Relaxed structures: Ga6Al2NP7

In Ga6Al2NP7, one P atom in 21 (site 3 of 7) was replaced by S, Se or Te. All runs used one cell of 48 atoms, in which the atoms and the lattice relaxed.

Ga6Al2NP7 (R3m), relaxed in r2SCAN:
{"group": "R3m", "cell": {"a": 3.79, "c": 74.134}, "sites": [["Al", "3a", 0, 0, 0.3757], ["Al", "3a", 0, 0, 0.6231], ["Ga", "3a", 0, 0, 0.1281], ["Ga", "3a", 0, 0, 0.2468], ["Ga", "3a", 0, 0, 0.5043], ["Ga", "3a", 0, 0, 0.752], ["Ga", "3a", 0, 0, 0.8709], ["Ga", "3a", 0, 0, 0.9995], ["N", "3a", 0, 0, 0.5307], ["P", "3a", 0, 0, 0.0312], ["P", "3a", 0, 0, 0.1598], ["P", "3a", 0, 0, 0.2787], ["P", "3a", 0, 0, 0.4076], ["P", "3a", 0, 0, 0.655], ["P", "3a", 0, 0, 0.7838], ["P", "3a", 0, 0, 0.9027]]}

Ga6Al2NP7 (started in R3m), relaxed in PBEsol (doubtful: it relaxed to a cell whose proportions differ from the given one's by over 8%):
{"group": "Cm", "cell": {"a": 6.547, "b": 3.78, "c": 24.8, "beta": 95.05}, "sites": [["Al", "2a", 0.1231, 0.5, 0.8693], ["Al", "2a", 0.3757, 0, 0.1271], ["Ga", "2a", 0.0045, 0.5, 0.5135], ["Ga", "2a", 0.1282, 0, 0.3845], ["Ga", "2a", 0.2468, 0, 0.7405], ["Ga", "2a", 0.252, 0.5, 0.2562], ["Ga", "2a", 0.3709, 0.5, 0.6126], ["Ga", "2a", 0.4994, 0.5, 0.9983], ["N", "2a", 0.0308, 0.5, 0.5924], ["P", "2a", 0.0312, 0, 0.0935], ["P", "2a", 0.155, 0.5, 0.965], ["P", "2a", 0.1598, 0, 0.4793], ["P", "2a", 0.2786, 0, 0.8358], ["P", "2a", 0.2837, 0.5, 0.3512], ["P", "2a", 0.4026, 0.5, 0.7079], ["P", "2a", 0.4076, 0, 0.2228]]}

Ga6Al2NP7 (R3m), relaxed in r2SCAN+D4:
{"group": "R3m", "cell": {"a": 3.775, "c": 73.882}, "sites": [["Al", "3a", 0, 0, 0.3769], ["Al", "3a", 0, 0, 0.6243], ["Ga", "3a", 0, 0, 0.0005], ["Ga", "3a", 0, 0, 0.1291], ["Ga", "3a", 0, 0, 0.2479], ["Ga", "3a", 0, 0, 0.4957], ["Ga", "3a", 0, 0, 0.7532], ["Ga", "3a", 0, 0, 0.8719], ["N", "3a", 0, 0, 0.4692], ["P", "3a", 0, 0, 0.0974], ["P", "3a", 0, 0, 0.2162], ["P", "3a", 0, 0, 0.345], ["P", "3a", 0, 0, 0.5924], ["P", "3a", 0, 0, 0.7214], ["P", "3a", 0, 0, 0.8402], ["P", "3a", 0, 0, 0.9688]]}

Ga6Al2NP7 (R3m), relaxed in HSE06:
{"group": "R3m", "cell": {"a": 3.793, "c": 74.264}, "sites": [["Al", "3a", 0, 0, 0.3769], ["Al", "3a", 0, 0, 0.6243], ["Ga", "3a", 0, 0, 0.0005], ["Ga", "3a", 0, 0, 0.1291], ["Ga", "3a", 0, 0, 0.248], ["Ga", "3a", 0, 0, 0.4956], ["Ga", "3a", 0, 0, 0.7531], ["Ga", "3a", 0, 0, 0.8719], ["N", "3a", 0, 0, 0.4692], ["P", "3a", 0, 0, 0.0973], ["P", "3a", 0, 0, 0.2163], ["P", "3a", 0, 0, 0.345], ["P", "3a", 0, 0, 0.5925], ["P", "3a", 0, 0, 0.7213], ["P", "3a", 0, 0, 0.8402], ["P", "3a", 0, 0, 0.9687]]}

S substituting for P (site 3 of 7) in Ga6Al2NP7 (R3m), 1 in 21, relaxed in r2SCAN:
48
Lattice="-5.6944 -3.2877 0.0043 5.6967 -3.2917 -0.0021 1.8842 1.0878 24.7721" pbc="T T T"
P -1.899 -3.29 2.322
P 1.901 -3.291 2.322
P 5.696 -3.29 2.32
Al 0 -4.384 3.121
Al -1.896 -1.098 3.121
Al 1.896 -1.099 3.117
P -0.002 -4.394 5.511
P 3.79 -4.387 5.509
P 1.902 -1.095 5.506
Ga -3.799 -2.194 6.324
Ga 0 -2.194 6.258
Ga 3.795 -2.196 6.32
P -3.807 -2.201 8.673
S -0.011 -2.2 8.681
P 3.785 -2.2 8.669
Ga -1.967 -3.329 9.598
Ga 1.943 -3.332 9.591
Ga 5.682 -3.233 9.589
P -1.894 -3.287 11.894
P 1.878 -3.288 11.888
P -0.009 -0.02 11.888
Ga -0.007 -4.401 12.766
Ga 3.782 -4.387 12.764
Ga 1.897 -1.098 12.764
N -0.006 -4.402 14.681
N 3.781 -4.386 14.679
N 1.894 -1.1 14.679
Ga 1.887 -5.487 15.168
Ga -0.006 -2.197 15.167
Ga 3.788 -2.204 15.166
P -3.804 -2.196 17.549
P -0.007 -2.198 17.547
P 3.79 -2.199 17.545
Ga -1.906 -3.294 18.34
Ga 1.892 -3.295 18.338
Ga -0.008 -0.004 18.338
P -1.907 -3.295 20.724
P 1.89 -3.295 20.722
P -0.009 -0.006 20.722
Al -0.008 -4.392 21.525
Al -1.908 -1.101 21.525
Al 1.89 -1.103 21.524
P -0.007 -4.391 23.91
P -1.907 -1.101 23.91
P 1.891 -1.102 23.91
Ga 1.892 -5.487 24.714
Ga -0.008 -2.198 24.713
Ga 3.79 -2.2 24.712

S substituting for P (site 3 of 7) in Ga6Al2NP7 (R3m), 1 in 21, relaxed in PBEsol (doubtful: it relaxed to a cell whose proportions differ from the given one's by over 8%):
48
Lattice="-5.6789 -3.2787 0.0032 5.6806 -3.2817 -0.0016 1.8826 1.0869 24.7407" pbc="T T T"
P -1.896 -3.282 2.314
P 1.895 -3.283 2.314
P 5.679 -3.28 2.312
Al -0.001 -4.371 3.121
Al -1.892 -1.096 3.121
Al 1.889 -1.097 3.118
P -0.002 -4.382 5.505
P 3.779 -4.373 5.503
P 1.898 -1.091 5.501
Ga -3.788 -2.187 6.317
Ga 0 -2.187 6.256
Ga 3.785 -2.189 6.314
P -3.794 -2.192 8.662
S -0.008 -2.192 8.675
P 3.777 -2.192 8.659
Ga -1.954 -3.315 9.583
Ga 1.936 -3.318 9.579
Ga 5.67 -3.227 9.577
P -1.885 -3.275 11.88
P 1.875 -3.276 11.877
P -0.006 -0.019 11.877
Ga -0.004 -4.387 12.749
Ga 3.773 -4.372 12.747
Ga 1.896 -1.092 12.747
N -0.005 -4.386 14.668
N 3.773 -4.374 14.666
N 1.893 -1.094 14.667
Ga 1.887 -5.471 15.147
Ga -0.006 -2.19 15.145
Ga 3.78 -2.192 15.145
P -3.791 -2.189 17.522
P -0.004 -2.19 17.519
P 3.782 -2.191 17.518
Ga -1.898 -3.283 18.315
Ga 1.889 -3.283 18.314
Ga -0.005 -0.003 18.314
P -1.9 -3.284 20.688
P 1.886 -3.285 20.687
P -0.007 -0.005 20.687
Al -0.007 -4.378 21.499
Al -1.901 -1.097 21.499
Al 1.886 -1.098 21.499
P -0.005 -4.377 23.878
P -1.9 -1.097 23.878
P 1.887 -1.097 23.878
Ga 1.888 -5.47 24.683
Ga -0.007 -2.191 24.682
Ga 3.781 -2.192 24.682

S substituting for P (site 3 of 7) in Ga6Al2NP7 (R3m), 1 in 21, relaxed in r2SCAN+D4:
48
Lattice="-5.6722 -3.2748 0.0031 5.6733 -3.2768 -0.0016 1.8806 1.0858 24.6822" pbc="T T T"
P -1.893 -3.277 2.313
P 1.893 -3.278 2.312
P 5.673 -3.275 2.311
Al 0 -4.365 3.111
Al -1.889 -1.094 3.111
Al 1.888 -1.094 3.108
P -0.001 -4.375 5.491
P 3.775 -4.367 5.489
P 1.895 -1.09 5.487
Ga 0 -2.184 6.236
Ga -3.783 -2.184 6.3
Ga 3.78 -2.185 6.297
P -3.789 -2.189 8.641
P 3.773 -2.188 8.638
S -0.008 -2.189 8.652
Ga -1.955 -3.313 9.559
Ga 1.937 -3.314 9.554
Ga 5.663 -3.218 9.552
P -1.884 -3.272 11.85
P 1.872 -3.272 11.845
P -0.007 -0.019 11.845
Ga -0.005 -4.381 12.718
Ga 3.768 -4.367 12.716
Ga 1.892 -1.092 12.716
N -0.005 -4.381 14.631
N 3.768 -4.366 14.629
N 1.889 -1.093 14.629
Ga 1.882 -5.463 15.115
Ga -0.005 -2.187 15.113
Ga 3.774 -2.192 15.113
P -3.787 -2.186 17.482
P -0.005 -2.187 17.48
P 3.777 -2.188 17.479
Ga -1.896 -3.279 18.272
Ga 1.886 -3.279 18.271
Ga -0.005 -0.003 18.271
P -1.898 -3.28 20.644
P 1.884 -3.28 20.643
P -0.007 -0.004 20.643
Al -0.007 -4.372 21.447
Al -1.898 -1.096 21.447
Al 1.884 -1.096 21.447
P -0.005 -4.371 23.821
P -1.897 -1.095 23.821
P 1.885 -1.096 23.822
Ga 1.886 -5.463 24.625
Ga -0.006 -2.188 24.625
Ga 3.777 -2.188 24.624

S substituting for P (site 3 of 7) in Ga6Al2NP7 (R3m), 1 in 21, relaxed in HSE06:
48
Lattice="-5.7008 -3.2914 0.0013 5.7021 -3.2936 -0.0006 1.8961 1.0947 24.8052" pbc="T T T"
P -1.899 -3.292 2.327
P 1.905 -3.293 2.326
P 5.704 -3.29 2.326
Al 0.003 -4.386 3.123
Al -1.896 -1.098 3.123
Al 1.9 -1.098 3.122
P 0.001 -4.396 5.511
P 3.797 -4.387 5.51
P 1.907 -1.094 5.51
Ga -3.801 -2.194 6.323
Ga 0.001 -2.195 6.26
Ga 3.801 -2.196 6.322
P -3.801 -2.196 8.678
S 0 -2.195 8.688
P 3.8 -2.195 8.676
Ga -1.955 -3.324 9.602
Ga 1.955 -3.326 9.598
Ga 5.7 -3.23 9.598
P -1.892 -3.288 11.907
P 1.883 -3.288 11.902
P -0.005 -0.018 11.902
Ga -0.003 -4.403 12.785
Ga 3.788 -4.388 12.784
Ga 1.902 -1.097 12.784
N 0.001 -4.403 14.698
N 3.79 -4.384 14.698
N 1.897 -1.1 14.698
Ga 1.894 -5.484 15.187
Ga 0.008 -2.191 15.186
Ga 3.801 -2.204 15.186
P -3.806 -2.197 17.572
P -0.004 -2.198 17.571
P 3.796 -2.199 17.57
Ga -1.905 -3.295 18.367
Ga 1.896 -3.296 18.369
Ga -0.005 -0.003 18.369
P -1.903 -3.294 20.755
P 1.898 -3.294 20.755
P -0.003 -0.002 20.755
Al -0.002 -4.392 21.557
Al -1.903 -1.099 21.557
Al 1.898 -1.099 21.557
P -0.003 -4.392 23.94
P -1.904 -1.099 23.94
P 1.897 -1.1 23.941
Ga 1.898 -5.489 24.747
Ga -0.004 -2.198 24.747
Ga 3.798 -2.198 24.746

Se substituting for P (site 3 of 7) in Ga6Al2NP7 (R3m), 1 in 21, relaxed in r2SCAN:
48
Lattice="-5.7054 -3.294 0.0047 5.7072 -3.2971 -0.0024 1.8864 1.0891 24.8243" pbc="T T T"
P -1.898 -3.293 2.31
P 1.9 -3.294 2.309
P 0 -0.003 2.309
Al 0.001 -4.399 3.104
Al 3.801 -4.393 3.102
Al 1.907 -1.096 3.101
P -0.002 -4.415 5.495
P 3.786 -4.387 5.492
P 1.917 -1.09 5.491
Ga 0 -2.197 6.186
Ga -3.806 -2.197 6.33
Ga 3.802 -2.199 6.326
P -3.816 -2.205 8.692
Se -0.013 -2.205 8.697
P 3.79 -2.204 8.687
Ga 2.003 -3.372 9.645
Ga 5.691 -3.172 9.642
Ga -2.031 -3.37 9.652
P -1.907 -3.298 11.945
P 1.887 -3.299 11.939
P -0.011 -0.012 11.939
Ga -0.009 -4.407 12.816
Ga 3.789 -4.397 12.813
Ga 1.897 -1.102 12.813
N -0.008 -4.398 14.73
N -1.91 -1.104 14.73
N 1.885 -1.109 14.727
Ga 1.889 -5.498 15.215
Ga -0.008 -2.202 15.215
Ga 3.793 -2.208 15.213
P -3.813 -2.201 17.597
P -0.009 -2.202 17.594
P 3.795 -2.203 17.592
Ga -1.91 -3.3 18.384
Ga 1.894 -3.301 18.382
Ga -0.009 -0.005 18.382
P -1.911 -3.301 20.769
P 1.892 -3.302 20.767
P -0.011 -0.006 20.767
Al -0.009 -4.4 21.567
Al -1.912 -1.104 21.567
Al 1.892 -1.105 21.563
P 1.893 -1.104 23.949
P -0.008 -4.399 23.953
P -1.911 -1.103 23.953
Ga 3.795 -2.203 24.75
Ga -3.813 -2.202 24.754
Ga -0.008 -2.202 24.751

Se substituting for P (site 3 of 7) in Ga6Al2NP7 (R3m), 1 in 21, relaxed in PBEsol (doubtful: it relaxed to a cell whose proportions differ from the given one's by over 8%):
48
Lattice="-5.6896 -3.2849 0.0033 5.691 -3.2874 -0.0016 1.8859 1.0888 24.7937" pbc="T T T"
P -1.894 -3.285 2.301
P 1.893 -3.286 2.3
P -0.001 -0.004 2.3
Al -0.001 -4.387 3.103
Al 3.788 -4.381 3.101
Al 1.9 -1.094 3.101
P -0.001 -4.404 5.488
P 3.774 -4.373 5.486
P 1.914 -1.086 5.485
Ga 0 -2.191 6.179
Ga -3.795 -2.191 6.324
Ga 3.792 -2.193 6.32
P -3.802 -2.197 8.68
Se -0.009 -2.196 8.688
P 3.784 -2.196 8.676
Ga -2.019 -3.357 9.638
Ga 2 -3.358 9.634
Ga 5.68 -3.163 9.632
P -1.897 -3.286 11.932
P 1.885 -3.287 11.929
P -0.006 -0.011 11.929
Ga -0.005 -4.393 12.799
Ga 3.781 -4.382 12.797
Ga 1.897 -1.096 12.797
N -0.006 -4.383 14.718
N -1.901 -1.1 14.718
N 1.886 -1.102 14.716
Ga 1.89 -5.481 15.195
Ga -0.006 -2.194 15.194
Ga 3.787 -2.196 15.193
P -3.798 -2.193 17.57
P -0.005 -2.194 17.568
P 3.789 -2.195 17.567
Ga -1.901 -3.289 18.361
Ga 1.892 -3.29 18.359
Ga -0.005 -0.003 18.359
P -1.904 -3.29 20.734
P 1.889 -3.292 20.733
P -0.008 -0.005 20.733
Al -0.007 -4.386 21.541
Al -1.905 -1.1 21.541
Al 1.889 -1.1 21.538
P -0.006 -4.385 23.921
P -1.903 -1.099 23.921
P 1.89 -1.1 23.917
Ga -3.8 -2.195 24.724
Ga -0.005 -2.194 24.721
Ga 3.787 -2.195 24.72

Se substituting for P (site 3 of 7) in Ga6Al2NP7 (R3m), 1 in 21, relaxed in r2SCAN+D4:
48
Lattice="-5.6828 -3.281 0.0034 5.6837 -3.2825 -0.0017 1.8831 1.0872 24.7354" pbc="T T T"
P -1.891 -3.28 2.3
P 1.892 -3.28 2.299
P 0 -0.004 2.299
Al 0 -4.381 3.094
Al 3.785 -4.374 3.092
Al 1.899 -1.092 3.091
P -0.001 -4.396 5.474
P 3.771 -4.367 5.472
P 1.911 -1.085 5.471
Ga 0 -2.188 6.162
Ga -3.79 -2.188 6.307
Ga 3.788 -2.189 6.303
P -3.798 -2.194 8.66
Se -0.01 -2.194 8.667
P 3.779 -2.193 8.656
Ga -2.018 -3.353 9.614
Ga 1.998 -3.354 9.609
Ga 5.673 -3.157 9.607
P -1.897 -3.283 11.902
P 1.882 -3.283 11.896
P -0.008 -0.011 11.896
Ga -0.006 -4.387 12.768
Ga 3.776 -4.376 12.766
Ga 1.892 -1.096 12.766
N -0.005 -4.379 14.681
N -1.9 -1.097 14.681
N 1.881 -1.102 14.679
Ga 1.883 -5.473 15.163
Ga -0.005 -2.191 15.161
Ga 3.78 -2.198 15.161
P -3.795 -2.191 17.531
P -0.006 -2.191 17.528
P 3.783 -2.192 17.527
Ga -1.9 -3.285 18.317
Ga 1.888 -3.286 18.317
Ga -0.006 -0.004 18.317
P -1.902 -3.286 20.69
P 1.887 -3.287 20.689
P -0.008 -0.005 20.689
Al -0.007 -4.38 21.49
Al -1.902 -1.098 21.49
Al 1.887 -1.099 21.487
P -0.006 -4.38 23.865
P -1.901 -1.098 23.865
P 1.888 -1.098 23.861
Ga -3.795 -2.192 24.666
Ga -0.005 -2.191 24.664
Ga 3.782 -2.192 24.663

Se substituting for P (site 3 of 7) in Ga6Al2NP7 (R3m), 1 in 21, relaxed in HSE06:
48
Lattice="-5.7114 -3.2975 0.0013 5.7125 -3.2995 -0.0006 1.8995 1.0967 24.8575" pbc="T T T"
P -1.898 -3.295 2.313
P 1.904 -3.296 2.313
P 0.002 -0.002 2.313
Al 0.003 -4.402 3.106
Al 3.806 -4.395 3.105
Al 1.911 -1.096 3.105
P 0.001 -4.417 5.494
P 3.792 -4.389 5.494
P 1.922 -1.089 5.493
Ga 0.001 -2.199 6.186
Ga -3.808 -2.198 6.329
Ga 3.808 -2.2 6.328
P -3.808 -2.2 8.696
Se 0 -2.199 8.703
P 3.807 -2.199 8.694
Ga -2.017 -3.364 9.656
Ga 2.017 -3.366 9.652
Ga 5.71 -3.168 9.652
P -1.904 -3.298 11.958
P 1.894 -3.299 11.953
P -0.005 -0.009 11.953
Ga -0.004 -4.409 12.834
Ga 3.797 -4.397 12.833
Ga 1.904 -1.1 12.833
N 0.001 -4.401 14.747
N 3.806 -4.396 14.747
N 1.891 -1.107 14.747
Ga 1.896 -5.493 15.235
Ga 0.008 -2.194 15.233
Ga 3.808 -2.21 15.234
P -3.813 -2.201 17.619
P -0.004 -2.202 17.618
P 3.803 -2.203 17.618
Ga -1.908 -3.301 18.411
Ga 1.899 -3.302 18.413
Ga -0.005 -0.003 18.413
P -1.906 -3.3 20.799
P 1.902 -3.301 20.8
P -0.003 -0.002 20.8
Al -0.003 -4.4 21.599
Al -1.907 -1.101 21.599
Al 1.901 -1.101 21.597
P -0.003 -4.4 23.983
P -1.908 -1.101 23.983
P 1.901 -1.102 23.98
Ga -3.812 -2.201 24.785
Ga -0.003 -2.201 24.785
Ga 3.804 -2.202 24.784

Te substituting for P (site 3 of 7) in Ga6Al2NP7 (R3m), 1 in 21, relaxed in r2SCAN:
48
Lattice="-5.7238 -3.3046 0.0069 5.7248 -3.3064 -0.0035 1.8853 1.0885 24.9044" pbc="T T T"
P -1.895 -3.298 2.291
P 1.902 -3.298 2.287
P 0.003 -0.01 2.287
Al 0.004 -4.423 3.077
Al 3.805 -4.397 3.074
Al 1.926 -1.092 3.074
P -0.001 -4.445 5.468
P 3.784 -4.39 5.465
P 1.94 -1.084 5.466
Ga 0.001 -2.203 6.08
Ga -3.817 -2.203 6.338
Ga 3.816 -2.205 6.331
P -3.836 -2.215 8.724
Te -0.021 -2.216 8.723
P 3.796 -2.216 8.717
Ga -2.136 -3.437 9.734
Ga 2.095 -3.437 9.728
Ga 5.704 -3.079 9.725
P -1.936 -3.321 12.022
P 1.898 -3.322 12.018
P 5.705 -3.307 12.015
Ga -0.018 -4.42 12.893
Ga 3.796 -4.417 12.89
Ga 1.891 -1.112 12.889
N -0.019 -4.396 14.806
N -1.907 -1.124 14.806
N 1.872 -1.123 14.802
Ga -3.833 -2.215 15.293
Ga -0.019 -2.215 15.288
Ga 3.798 -2.213 15.286
P -3.831 -2.212 17.673
P -0.015 -2.212 17.668
P 3.801 -2.213 17.666
Ga -1.921 -3.313 18.454
Ga 1.893 -3.314 18.45
Ga -0.015 -0.009 18.45
P -1.922 -3.314 20.84
P 1.893 -3.316 20.836
P 5.708 -3.315 20.833
Al -0.014 -4.416 21.632
Al -1.923 -1.11 21.632
Al 1.893 -1.111 21.623
P -0.013 -4.415 24.02
P -1.921 -1.109 24.02
P 1.894 -1.11 24.008
Ga -3.829 -2.214 24.814
Ga -0.01 -2.21 24.811
Ga 3.801 -2.21 24.807

Te substituting for P (site 3 of 7) in Ga6Al2NP7 (R3m), 1 in 21, relaxed in PBEsol (doubtful: it relaxed to a cell whose proportions differ from the given one's by over 8%):
48
Lattice="-5.7071 -3.295 0.0057 5.7084 -3.2972 -0.0029 1.8836 1.0875 24.8708" pbc="T T T"
P -1.891 -3.289 2.283
P 1.892 -3.29 2.279
P 0 -0.013 2.279
Al 0.001 -4.413 3.076
Al 3.79 -4.386 3.073
Al 1.919 -1.09 3.073
P -0.001 -4.436 5.462
P 3.77 -4.376 5.459
P 1.937 -1.079 5.46
Ga 0 -2.197 6.069
Ga -3.806 -2.197 6.332
Ga 3.805 -2.199 6.326
P -3.821 -2.207 8.709
Te -0.017 -2.207 8.71
P 3.789 -2.207 8.704
Ga -2.126 -3.425 9.722
Ga 2.093 -3.426 9.717
Ga 5.691 -3.068 9.714
P -1.923 -3.308 12.01
P 1.896 -3.309 12.006
P 5.694 -3.297 12.003
Ga -0.013 -4.406 12.876
Ga 3.789 -4.401 12.873
Ga 1.892 -1.105 12.872
N -0.013 -4.384 14.793
N -1.9 -1.116 14.793
N 1.873 -1.116 14.789
Ga -3.817 -2.205 15.268
Ga -0.013 -2.205 15.265
Ga 3.792 -2.205 15.263
P -3.816 -2.204 17.644
P -0.011 -2.204 17.64
P 3.794 -2.204 17.638
Ga -1.912 -3.301 18.428
Ga 1.891 -3.303 18.425
Ga -0.012 -0.007 18.425
P -1.915 -3.303 20.804
P 1.89 -3.306 20.8
P 5.694 -3.304 20.798
Al -0.013 -4.402 21.605
Al -1.916 -1.106 21.605
Al 1.889 -1.107 21.595
P -0.011 -4.402 23.986
P -1.914 -1.105 23.986
P 1.89 -1.106 23.973
Ga -3.816 -2.207 24.78
Ga -0.009 -2.203 24.778
Ga 3.791 -2.203 24.775

Te substituting for P (site 3 of 7) in Ga6Al2NP7 (R3m), 1 in 21, relaxed in r2SCAN+D4:
48
Lattice="-5.701 -3.2915 0.0055 5.7016 -3.2925 -0.0027 1.8824 1.0868 24.8154" pbc="T T T"
P -1.888 -3.285 2.281
P 1.893 -3.285 2.277
P 0.002 -0.011 2.277
Al 0.003 -4.405 3.066
Al 3.789 -4.379 3.064
Al 1.918 -1.087 3.064
P 0 -4.428 5.448
P 3.767 -4.371 5.445
P 1.934 -1.078 5.446
Ga 0.001 -2.194 6.054
Ga -3.801 -2.194 6.315
Ga 3.801 -2.195 6.309
P -3.817 -2.204 8.691
Te -0.016 -2.204 8.691
P 3.785 -2.204 8.685
Ga -2.123 -3.421 9.697
Ga 2.091 -3.42 9.693
Ga 5.685 -3.064 9.69
P -1.924 -3.305 11.979
P 1.893 -3.306 11.976
P 5.686 -3.292 11.974
Ga -0.015 -4.4 12.846
Ga 3.784 -4.397 12.844
Ga 1.887 -1.105 12.843
N -0.015 -4.377 14.757
N -1.897 -1.117 14.757
N 1.869 -1.116 14.754
Ga -3.814 -2.204 15.239
Ga -0.016 -2.204 15.235
Ga 3.786 -2.202 15.233
P -3.813 -2.202 17.606
P -0.012 -2.201 17.603
P 3.789 -2.202 17.601
Ga -1.911 -3.298 18.387
Ga 1.888 -3.299 18.384
Ga -0.012 -0.007 18.384
P -1.912 -3.299 20.762
P 1.888 -3.3 20.759
P 5.688 -3.299 20.756
Al 1.888 -1.105 21.546
Al -0.012 -4.396 21.555
Al -1.912 -1.104 21.555
P -0.01 -4.395 23.932
P -1.911 -1.103 23.932
P 1.89 -1.104 23.92
Ga -3.811 -2.203 24.725
Ga -0.007 -2.199 24.723
Ga 3.788 -2.199 24.72

Te substituting for P (site 3 of 7) in Ga6Al2NP7 (R3m), 1 in 21, relaxed in HSE06:
48
Lattice="-5.7287 -3.3075 0.0013 5.7303 -3.3103 -0.0007 1.9053 1.1 24.934" pbc="T T T"
P -1.896 -3.301 2.293
P 1.904 -3.302 2.293
P 0.003 -0.01 2.293
Al 0.003 -4.427 3.078
Al 3.808 -4.403 3.077
Al 1.928 -1.093 3.077
P 0.001 -4.449 5.468
P 3.789 -4.394 5.468
P 1.944 -1.084 5.467
Ga 0.001 -2.205 6.078
Ga -3.82 -2.205 6.334
Ga 3.82 -2.208 6.333
P -3.821 -2.206 8.723
Te 0 -2.206 8.726
P 3.819 -2.208 8.722
Ga -2.116 -3.428 9.733
Ga 2.115 -3.43 9.734
Ga 5.728 -3.073 9.734
P -1.923 -3.317 12.029
P 1.913 -3.317 12.031
P 5.724 -3.304 12.03
Ga -0.006 -4.418 12.908
Ga 3.812 -4.416 12.907
Ga 1.907 -1.105 12.907
N -0.009 -4.394 14.82
N -1.899 -1.12 14.82
N 1.892 -1.114 14.819
Ga -3.812 -2.209 15.305
Ga -0.005 -2.209 15.303
Ga 3.82 -2.199 15.304
P -3.824 -2.208 17.691
P -0.005 -2.209 17.688
P 3.815 -2.21 17.689
Ga -1.913 -3.311 18.479
Ga 1.904 -3.312 18.477
Ga -0.006 -0.004 18.477
P -1.911 -3.309 20.868
P 1.908 -3.312 20.866
P 5.727 -3.311 20.865
Al -0.002 -4.414 21.66
Al -1.912 -1.104 21.66
Al 1.907 -1.105 21.654
P -0.002 -4.414 24.046
P -1.913 -1.104 24.046
P 1.907 -1.105 24.037
Ga -3.823 -2.21 24.841
Ga 0 -2.206 24.84
Ga 3.814 -2.207 24.839
